Relaxed structures: HfZrN2

In HfZrN2, every Zr atom was replaced by Ti or Nb. Each began in the structure of HfZrN2, and the atoms and the lattice relaxed within its symmetry.

HfZrN2 (P4/mmm), relaxed in LDA (VASP):
{"group": "P4/mmm", "cell": {"a": 3.179, "c": 4.501}, "sites": [["Hf", "1c", 0.5, 0.5, 0], ["N", "1a", 0, 0, 0], ["N", "1d", 0.5, 0.5, 0.5], ["Zr", "1b", 0, 0, 0.5]]}

HfZrN2 (P4/mmm), relaxed in PBE (CP2K):
{"group": "P4/mmm", "cell": {"a": 3.22, "c": 4.557}, "sites": [["Hf", "1c", 0.5, 0.5, 0], ["N", "1a", 0, 0, 0], ["N", "1d", 0.5, 0.5, 0.5], ["Zr", "1b", 0, 0, 0.5]]}

HfTiN2 (P4/mmm), relaxed in LDA (VASP):
{"group": "P4/mmm", "cell": {"a": 3.072, "c": 4.343}, "sites": [["Hf", "1c", 0.5, 0.5, 0], ["N", "1a", 0, 0, 0], ["N", "1d", 0.5, 0.5, 0.5], ["Ti", "1b", 0, 0, 0.5]]}

HfNbN2 (P4/mmm), unstable to distortion according to a learned potential, relaxed in LDA (VASP):
{"group": "P4/mmm", "cell": {"a": 3.116, "c": 4.42}, "sites": [["Hf", "1c", 0.5, 0.5, 0], ["N", "1a", 0, 0, 0], ["N", "1d", 0.5, 0.5, 0.5], ["Nb", "1b", 0, 0, 0.5]]}

HfNbN2 (P4/mmm), unstable to distortion according to a learned potential, relaxed in r2SCAN (VASP):
{"group": "P4/mmm", "cell": {"a": 3.164, "c": 4.495}, "sites": [["Hf", "1c", 0.5, 0.5, 0], ["N", "1a", 0, 0, 0], ["N", "1d", 0.5, 0.5, 0.5], ["Nb", "1b", 0, 0, 0.5]]}

HfTiN2 (P4/mmm), held on the lattice of HfZrN2, relaxed in LDA (VASP):
{"group": "P4/mmm", "cell": {"a": 3.179, "c": 4.501}, "sites": [["Hf", "1c", 0.5, 0.5, 0], ["N", "1a", 0, 0, 0], ["N", "1d", 0.5, 0.5, 0.5], ["Ti", "1b", 0, 0, 0.5]]}
